Computed properties of Rb4GaI5 (I4)

The starting structure is a calculated one from the Alexandria database (agm003660300).

HSE06: hybrid DFT (VASP), gave the structure
r2SCAN: meta-GGA DFT (VASP), relaxed for itself
SevenNet-0+D3(BJ): machine-learned potential, relaxed for itself

Computing times, on virtual CPUs of a shared Intel Xeon server
Method | k-points | One run
HSE06 (VASP) | 2×2×2 | 8.4 min on 2 CPUs
r2SCAN (VASP) | 4×4×4 | 4.7 min on 2 CPUs
MS-PBEl (VASP) | 4×4×4 | 6.1 min on 2 CPUs
SevenNet-0+D3(BJ) | n/a | under 1 s on 1 CPU
One run is the wall time to compute the 10-atom cell from scratch, at fixed geometry with those k-points, plus any analysis of its bands, orbitals and charges, which differs between methods. Semilocal runs correct the energies, forces and stresses of HSE06 (VASP) for a coarse k-mesh, and a single run's time leaves them out.

Spin-orbit coupling is left out of the properties listed below, though the crystal holds I. The formation energy's elemental references include the I2 molecule. The HSE06 k-mesh is coarse, which can put its gap about 0.05 eV off.

The crystal is tetragonal (I4). Its primitive cell in JSON:
{"lattice_angstrom": [[-5.7644, 5.7644, 3.6981], [5.7644, -5.7644, 3.6981], [5.7644, 5.7644, -3.6981]], "species": ["Ga", "Rb", "Rb", "Rb", "Rb", "I", "I", "I", "I", "I"], "fractional": [[0.5196, 0.5196, 0.0], [0.0974, 0.3, 0.396], [0.7015, 0.0974, 0.7974], [0.9041, 0.7015, 0.604], [0.3, 0.9041, 0.2026], [0.9331, 0.9331, 0.0], [0.5953, 0.7869, 0.3805], [0.2148, 0.5953, 0.8084], [0.4064, 0.2148, 0.6195], [0.7869, 0.4064, 0.1916]]}

Band gap (eV): HSE06 gives 4.11, r2SCAN gives 3.63
Formation energy (eV/atom): HSE06 gives −1.436, r2SCAN gives −1.549, SevenNet-0+D3(BJ) gives −1.531
Volume per atom (Å³): HSE06 gives 49.15, r2SCAN gives 48.26, SevenNet-0+D3(BJ) gives 46.70
Harmonic-mean electron mass (m_e): r2SCAN gives 0.649

In HSE06 the gap is nearly direct; the conduction edge is mainly Ga p.

At 0 K, PBEsol in the program GPAW finds no imaginary vibration at the zone centre, though SevenNet-0+D3(BJ) finds a vibration that is very soft or unstable.